Relaxed structures: BaTiO3

Biaxial strain was applied to BaTiO3 in the (001) plane. Positive strain is tensile. The atoms and the rest of the lattice relaxed, so that the only stress is the imposed one.

BaTiO3 (Amm2), -0.8% biaxial strain in the (001) plane, relaxed in PBEsol (VASP):
{"group": "Amm2", "cell": {"a": 3.929, "b": 5.638, "c": 5.731}, "sites": [["Ba", "2a", 0, 0, 0.0033], ["O", "2a", 0, 0, 0.4874], ["O", "4e", 0.5, 0.2453, 0.736], ["Ti", "2b", 0.5, 0, 0.5172]]}

BaTiO3 (Amm2), -1.6% biaxial strain in the (001) plane, relaxed in PBEsol (VASP):
{"group": "Amm2", "cell": {"a": 3.898, "b": 5.593, "c": 5.758}, "sites": [["Ba", "2a", 0, 0, 0.0032], ["O", "2a", 0, 0, 0.4865], ["O", "4e", 0.5, 0.2457, 0.7366], ["Ti", "2b", 0.5, 0, 0.517]]}

BaTiO3 (Amm2), -2.4% biaxial strain in the (001) plane, other dimensions held, relaxed in PBEsol (VASP):
{"group": "Amm2", "cell": {"a": 3.866, "b": 5.548, "c": 5.707}, "sites": [["Ba", "2a", 0, 0, 0.0015], ["O", "2a", 0, 0, 0.4876], ["O", "4e", 0.5, 0.247, 0.7389], ["Ti", "2b", 0.5, 0, 0.5132]]}
